Computed properties of YFe3AlSi (P63/mmc)

YFe3AlSi was modelled from YRu3AlSi (P63/mmc; itself made from YRu3Si2 by substitution) by replacing Ru by Fe.

Structure relaxed by PBE in the program VASP. Relaxed separately: the machine-learned potential MACE-MPA-0.

Computing times, on virtual CPUs of a shared server
Method | k-points | One run
PBE (VASP) | 7×7×5 | 2.9 min on 8 CPUs
MACE-MPA-0 | n/a | under 1 s on 1 CPU
One run is the wall time to compute the 12-atom cell from scratch, at fixed geometry with those k-points, plus any analysis of its bands, orbitals and charges, which differs between methods.

The density of states is a broadened average over interpolated bands, and can be 20% or more from the value at the Fermi level itself. Bulk YFe3AlSi was computed with parallel spins. At its relaxed geometry under PBE, one antiparallel start ends about 170 meV per magnetic atom higher, and no other order was tried.

Property | Method and value
Formation energy (eV/atom) | PBE gives −0.408, MACE-MPA-0 gives −0.407
Spin moment per atom (μB) | PBE gives 0.74
Volume per atom (Å³) | PBE gives 14.73, MACE-MPA-0 gives 14.69
Bulk modulus (GPa) | MACE-MPA-0 gives 123
Density of states within 0.4 eV of E_F (states/eV per atom) | PBE gives 0.77

It has no band gap in PBE, and the states at the Fermi level are mainly Fe d.

At 0 K, MACE-MPA-0 finds no imaginary vibration in a supercell of 48 atoms.

The crystal is hexagonal (P63/mmc). Its primitive cell in extended XYZ format, in Å:
12
Lattice="5.1374 0 0 -2.5687 4.4491 0 0 0 7.7336" pbc="T T T"
Al 2.569 1.483 5.8
Al 0 2.966 1.933
Si 0 2.966 5.8
Si 2.569 1.483 1.933
Y 0 0 5.8
Y 0 0 1.933
Fe 1.284 2.225 0
Fe 2.569 0 0
Fe -1.284 2.225 0
Fe 1.284 2.225 3.867
Fe 2.569 0 3.867
Fe -1.284 2.225 3.867